Relaxed structures: Ru2CoAl3

In Ru2CoAl3, every Ru atom was replaced by Rh or Ir. Each began in the structure of Ru2CoAl3, and the atoms and the lattice relaxed within its symmetry.

Ru2CoAl3 (P-3m1), relaxed in rSCAN (VASP):
{"group": "P-3m1", "cell": {"a": 4.149, "c": 5.087}, "sites": [["Al", "1b", 0, 0, 0.5], ["Al", "2d", "1/3", "2/3", 0.1638], ["Co", "1a", 0, 0, 0], ["Ru", "2d", "1/3", "2/3", 0.6729]]}

Ru2CoAl3 (P-3m1), relaxed in LDA (SIESTA):
{"group": "P-3m1", "cell": {"a": 4.114, "c": 5.044}, "sites": [["Al", "1b", 0, 0, 0.5], ["Al", "2d", "1/3", "2/3", 0.1628], ["Co", "1a", 0, 0, 0], ["Ru", "2d", "1/3", "2/3", 0.6714]]}

Rh2CoAl3 (P-3m1), relaxed in r2SCAN (our DFT code):
{"group": "P-3m1", "cell": {"a": 4.144, "c": 5.093}, "sites": [["Al", "1b", 0, 0, 0.5], ["Al", "2d", "1/3", "2/3", 0.1594], ["Co", "1a", 0, 0, 0], ["Rh", "2d", "1/3", "2/3", 0.6693]]}

Ir2CoAl3 (P-3m1), relaxed in r2SCAN (our DFT code):
{"group": "P-3m1", "cell": {"a": 4.164, "c": 5.119}, "sites": [["Al", "1b", 0, 0, 0.5], ["Al", "2d", "1/3", "2/3", 0.1591], ["Co", "1a", 0, 0, 0], ["Ir", "2d", "1/3", "2/3", 0.6705]]}

Ir2CoAl3 (P-3m1), relaxed in AM05 (Quantum ESPRESSO):
{"group": "P-3m1", "cell": {"a": 4.153, "c": 5.104}, "sites": [["Al", "1b", 0, 0, 0.5], ["Al", "2d", "1/3", "2/3", 0.158], ["Co", "1a", 0, 0, 0], ["Ir", "2d", "1/3", "2/3", 0.6686]]}

Ir2CoAl3 (P-3m1), relaxed in rSCAN (VASP):
{"group": "P-3m1", "cell": {"a": 4.163, "c": 5.119}, "sites": [["Al", "1b", 0, 0, 0.5], ["Al", "2d", "1/3", "2/3", 0.1589], ["Co", "1a", 0, 0, 0], ["Ir", "2d", "1/3", "2/3", 0.6709]]}
